Relaxed structures: Zn2CdHg2Se2Te3

The Zn and Cd atoms of Zn2CdHg2Se2Te3 were arranged in different patterns on the sites that they share. All patterns used one cell of 20 atoms with 6 of these sites, and the atoms and the lattice relaxed.

Zn2CdHg2Se2Te3 (P1), Cm order with 54% unlike pairs, relaxed in PBEsol (GPAW):
20
Lattice="-7.2179 2.1843 -0.013 -0.0018 8.731 0.0003 -1.9846 -2.1827 -9.2941" pbc="T T T"
Te -8.637 2.184 -8.024
Te -8.638 6.55 -8.024
Cd -5.881 2.184 -7.546
Cd -5.882 6.549 -7.545
Te -5.157 0.001 -5.993
Te -5.158 4.366 -5.993
Zn -2.576 -0.002 -5.663
Zn -2.577 4.364 -5.663
Te -2.025 2.181 -4.301
Te -2.026 6.546 -4.301
Hg -6.552 4.368 -3.561
Hg -6.553 8.733 -3.561
Se -5.975 2.184 -2.118
Se -5.976 6.55 -2.117
Hg -3.319 2.186 -1.818
Hg -3.32 6.552 -1.817
Se -2.508 4.368 -0.487
Se -2.509 8.733 -0.486
Zn -0.095 4.366 -0.051
Zn -0.095 8.731 -0.051

Zn2CdHg2Se2Te3 (P1), P1 order with 54% unlike pairs, relaxed in PBEsol (GPAW):
20
Lattice="-7.2095 2.1812 -0.0119 0.0071 8.7483 -0.0067 -1.9817 -2.1816 -9.2788" pbc="T T T"
Te -8.368 6.657 -8.054
Te -8.491 2.087 -7.901
Zn -5.882 2.152 -7.528
Zn -5.787 6.6 -7.528
Te -5.164 0.014 -6.153
Te -5.31 4.364 -6.219
Cd -2.585 4.379 -5.664
Zn -2.599 -0.015 -5.621
Te -2.058 2.095 -4.175
Te -2.04 6.646 -4.161
Hg -6.511 4.342 -3.694
Hg -6.5 8.786 -3.702
Se -5.939 6.559 -2.311
Se -5.991 2.194 -2.171
Hg -3.373 2.143 -1.697
Hg -3.358 6.606 -1.688
Se -2.691 4.37 -0.363
Se -2.5 8.751 -0.322
Zn -0.049 0.018 -0.055
Cd -0.073 4.352 -0.038

Zn2CdHg2Se2Te3 (P1), Cm order with 46% unlike pairs, relaxed in PBEsol (GPAW):
20
Lattice="-7.2355 2.1826 -0.011 -0.0022 8.7232 0.0004 -1.9869 -2.1807 -9.2903" pbc="T T T"
Te -8.44 2.184 -7.819
Te -8.441 6.545 -7.819
Zn -5.827 2.181 -7.505
Zn -5.828 6.543 -7.505
Te -5.15 0 -6.185
Te -5.151 4.361 -6.185
Zn -2.597 -0.002 -5.595
Zn -2.598 4.36 -5.595
Te -2.072 2.179 -4.225
Te -2.073 6.541 -4.224
Hg -6.548 4.363 -3.765
Hg -6.549 8.724 -3.765
Se -6.001 2.181 -2.303
Se -6.002 6.543 -2.303
Hg -3.405 2.185 -1.757
Hg -3.406 6.546 -1.757
Se -2.696 4.364 -0.366
Se -2.697 8.726 -0.366
Cd -0.082 4.363 -0.015
Cd -0.083 8.725 -0.014
